Crystal record: GaAl3Sb2As2 (R3m)

This crystal was built from GaAl3P2As2 (R3m; itself made from AlP by substitution) by replacing P by Sb.

Method
PBEsol: plane-wave DFT (Quantum ESPRESSO), gave the structure
PBE0: hybrid DFT (VASP), at the PBEsol geometry
PET-OMAD-S: machine-learned potential, relaxed for itself
rSCAN: meta-GGA DFT (VASP), relaxed for itself

Computing times, on virtual CPUs of a shared server
Method | k-points | One run
PBEsol (Quantum ESPRESSO) | 7×7×7 | 2.1 min on 8 CPUs
rSCAN (VASP) | 7×7×7 | not given
PBE0 (VASP) | 4×4×4 | not given
PET-OMAD-S | n/a | under 1 s on 1 CPU
One run is the wall time to compute the 8-atom cell from scratch, at fixed geometry with those k-points, plus any analysis of its bands, orbitals and charges, which differs between methods.

The hardness isn't simulated, but is estimated as 0.151 times the shear modulus, by Teter's empirical rule. In tests on known covalent crystals, that was typically within 20% of the measured hardness, and at times 50% off. It leaves out the hardening of real samples by alloying, dopants and other defects.

Structure
The crystal is trigonal, R3m (No. 160, hexagonal axes), with a = 4.183 Å, c = 41.016 Å. Its sites are Al 3a (0, 0, 0.0026), 3a (0, 0, 0.7474), 3a (0, 0, 0.2472); Sb 3a (0, 0, 0.4379), 3a (0, 0, 0.9379); Ga 3a (0, 0, 0.5024); As 3a (0, 0, 0.6873), 3a (0, 0, 0.1873). Ga has 3 As at 2.53 and 1 Sb at 2.64 Å.

Stability
At 0 K, PBEsol in the program VASP finds no imaginary vibration at the zone centre.

Properties
Band gap (eV): PBEsol gives 0.00, PBE0 gives 1.20, rSCAN gives 0.12
Formation energy (eV/atom): PBEsol gives −0.216, PET-OMAD-S gives −0.215, rSCAN gives −0.372
Volume per atom (Å³): PBEsol gives 25.90, PET-OMAD-S gives 25.93, rSCAN gives 26.12
Bulk modulus (GPa): PET-OMAD-S gives 56
Vickers hardness estimate (GPa): PET-OMAD-S gives 4.6
Shear modulus (GPa): PET-OMAD-S gives 30

It has no band gap in PBEsol.